Relaxed structures: AgZn2InSe4

In AgZn2InSe4, every Zn atom was replaced by Mg, Cd or Hg. Each began in the structure of AgZn2InSe4, and the atoms and the lattice relaxed within its symmetry.

AgCd2InSe4 (P1), held on the lattice of AgZn2InSe4, relaxed in PBE (doubtful: the cells may differ in a second way, such as a distortion that only some of them made, so their differences needn't come from the stated change):
8
Lattice="7.0059 -2.0863 0.0409 7.006 2.0866 0.0409 -1.2326 -0.0002 7.158" pbc="T T T"
Se 7.554 -0.013 1.522
Cd 10.158 -0.241 1.801
Se 3.888 -0.232 3.079
Ag 6.207 0.588 3.759
Se 7.124 -1.602 5.009
Cd 2.569 -0.301 5.28
Se 10.327 -0.254 6.74
In 5.868 2.056 7.158
